Relaxed structures: Sc2SSe2

Hydrostatic pressure was applied to Sc2SSe2. The atoms and the lattice relaxed at each pressure.

Sc2SSe2 (Immm), relaxed in SCAN (VASP):
{"group": "Immm", "cell": {"a": 3.73, "b": 5.396, "c": 11.511}, "sites": [["S", "2b", 0, 0.5, 0.5], ["Sc", "4i", 0, 0, 0.1571], ["Se", "4j", 0, 0.5, 0.1764]]}

Sc2SSe2 (Immm), relaxed in mBEEF (VASP):
{"group": "Immm", "cell": {"a": 3.756, "b": 5.407, "c": 11.753}, "sites": [["S", "2b", 0, 0.5, 0.5], ["Sc", "4i", 0, 0, 0.1543], ["Se", "4j", 0, 0.5, 0.1823]]}

Sc2SSe2 (Immm), at 1 GPa, relaxed in r2SCAN (VASP):
{"group": "Immm", "cell": {"a": 3.721, "b": 5.382, "c": 11.415}, "sites": [["S", "2b", 0, 0.5, 0.5], ["Sc", "4i", 0, 0, 0.1578], ["Se", "4j", 0, 0.5, 0.1741]]}

Sc2SSe2 (Immm), at 1 GPa, relaxed in PBEsol (Quantum ESPRESSO):
{"group": "Immm", "cell": {"a": 3.664, "b": 5.32, "c": 11.179}, "sites": [["S", "2b", 0, 0.5, 0.5], ["Sc", "4i", 0, 0, 0.1592], ["Se", "4j", 0, 0.5, 0.1695]]}

Sc2SSe2 (Immm), at 1 GPa, relaxed in mBEEF (VASP):
{"group": "Immm", "cell": {"a": 3.74, "b": 5.392, "c": 11.585}, "sites": [["S", "2b", 0, 0.5, 0.5], ["Sc", "4i", 0, 0, 0.1557], ["Se", "4j", 0, 0.5, 0.1789]]}

Sc2SSe2 (Immm), at 1 GPa, relaxed in LDA (SIESTA):
{"group": "Immm", "cell": {"a": 3.628, "b": 5.277, "c": 10.992}, "sites": [["S", "2b", 0, 0.5, 0.5], ["Sc", "4i", 0, 0, 0.1602], ["Se", "4j", 0, 0.5, 0.1655]]}

Sc2SSe2 (Immm), at 2 GPa, relaxed in r2SCAN (VASP):
{"group": "Immm", "cell": {"a": 3.705, "b": 5.363, "c": 11.313}, "sites": [["S", "2b", 0, 0.5, 0.5], ["Sc", "4i", 0, 0, 0.1585], ["Se", "4j", 0, 0.5, 0.172]]}

Sc2SSe2 (Immm), at 2 GPa, relaxed in PBEsol (Quantum ESPRESSO):
{"group": "Immm", "cell": {"a": 3.648, "b": 5.301, "c": 11.076}, "sites": [["S", "2b", 0, 0.5, 0.5], ["Sc", "4i", 0, 0, 0.16], ["Se", "4j", 0, 0.5, 0.1672]]}

Sc2SSe2 (Immm), at 2 GPa, relaxed in mBEEF (VASP):
{"group": "Immm", "cell": {"a": 3.724, "b": 5.375, "c": 11.456}, "sites": [["S", "2b", 0, 0.5, 0.5], ["Sc", "4i", 0, 0, 0.1568], ["Se", "4j", 0, 0.5, 0.1762]]}

Sc2SSe2 (Immm), at 2 GPa, relaxed in LDA (SIESTA):
{"group": "Immm", "cell": {"a": 3.613, "b": 5.259, "c": 10.913}, "sites": [["S", "2b", 0, 0.5, 0.5], ["Sc", "4i", 0, 0, 0.1608], ["Se", "4j", 0, 0.5, 0.1638]]}

Sc2SSe2 (Immm), at 3 GPa, relaxed in r2SCAN (VASP):
{"group": "Immm", "cell": {"a": 3.69, "b": 5.344, "c": 11.221}, "sites": [["S", "2b", 0, 0.5, 0.5], ["Sc", "4i", 0, 0, 0.1592], ["Se", "4j", 0, 0.5, 0.17]]}

Sc2SSe2 (Immm), at 3 GPa, relaxed in PBEsol (Quantum ESPRESSO):
{"group": "Immm", "cell": {"a": 3.633, "b": 5.283, "c": 10.985}, "sites": [["S", "2b", 0, 0.5, 0.5], ["Sc", "4i", 0, 0, 0.1608], ["Se", "4j", 0, 0.5, 0.1651]]}

Sc2SSe2 (Immm), at 3 GPa, relaxed in LDA (GPAW):
{"group": "Immm", "cell": {"a": 3.599, "b": 5.233, "c": 10.857}, "sites": [["S", "2b", 0, 0.5, 0.5], ["Sc", "4i", 0, 0, 0.1612], ["Se", "4j", 0, 0.5, 0.1637]]}

Sc2SSe2 (Immm), at 3 GPa, relaxed in SCAN (VASP):
{"group": "Immm", "cell": {"a": 3.682, "b": 5.337, "c": 11.205}, "sites": [["S", "2b", 0, 0.5, 0.5], ["Sc", "4i", 0, 0, 0.1593], ["Se", "4j", 0, 0.5, 0.1699]]}

Sc2SSe2 (Immm), at 3 GPa, relaxed in mBEEF (VASP):
{"group": "Immm", "cell": {"a": 3.708, "b": 5.355, "c": 11.372}, "sites": [["S", "2b", 0, 0.5, 0.5], ["Sc", "4i", 0, 0, 0.1572], ["Se", "4j", 0, 0.5, 0.1745]]}
